Crystal record: Mg6Si2NF (Fm-3m)

This crystal was modelled from Ca6Si2NF (Fm-3m) by replacing Ca by Mg.

Structure relaxed by r2SCAN in our DFT code. Relaxed separately: PBEsol (our DFT code) and the machine-learned potential PET-MAD-S 1.6.

Computing times, on virtual CPUs of a shared AMD EPYC server
Method | k-points | One run
r2SCAN (our DFT code) | 5×5×5 | 15 s on 1 CPU
r2SCAN (GPAW) | 5×5×5 | not given
PBEsol (our DFT code) | 5×5×5 | 12 s on 1 CPU
HLE17 (VASP) | 5×5×5 | not given
LAK (VASP) | 5×5×5 | not given
HSE06 (VASP) | 6×6×6 | not given
PET-MAD-S 1.6 | n/a | under 1 s on 1 CPU
One run is the wall time to compute the 10-atom cell from scratch, at fixed geometry with those k-points, plus any analysis of its bands, orbitals and charges, which differs between methods. HSE06 (VASP) takes its exact exchange from every second k-point along each axis.

A machine-learned potential finds that this structure, once disturbed, distorts and gains at least 20 meV per atom.

data_Mg6Si2NF
_symmetry_space_group_name_H-M 'Fm-3m'
_symmetry_Int_Tables_number 225
_cell_length_a 8.524
_cell_length_b 8.524
_cell_length_c 8.524
_cell_angle_alpha 90
_cell_angle_beta 90
_cell_angle_gamma 90
loop_
_atom_site_label
_atom_site_fract_x
_atom_site_fract_y
_atom_site_fract_z
N1 0 0 0
F1 0 0 0.5
Si1 0.25 0.25 0.25
Mg1 0 0 0.2414

Mg has 1 F at 2.20, 1 N at 2.06 and 4 Si at 3.01 Å.

Property | Method and value
Formation energy (eV/atom) | r2SCAN gives −0.717, PBEsol gives −0.666, PET-MAD-S 1.6 gives −0.770
Volume per atom (Å³) | r2SCAN gives 15.48, PBEsol gives 15.53, PET-MAD-S 1.6 gives 15.27
Bulk modulus (GPa) | PBEsol gives 72, PET-MAD-S 1.6 gives 79
Shear modulus (GPa) | PBEsol gives 47, PET-MAD-S 1.6 gives 51
Debye temperature from elasticity (K) | PBEsol gives 574, PET-MAD-S 1.6 gives 595
Highest TO phonon at Γ (cm⁻¹) | PBEsol gives 572, PET-MAD-S 1.6 gives 604

It has no band gap in r2SCAN.

At 0 K, PBEsol finds it unstable, with imaginary vibration at the zone centre (down to 80i cm⁻¹).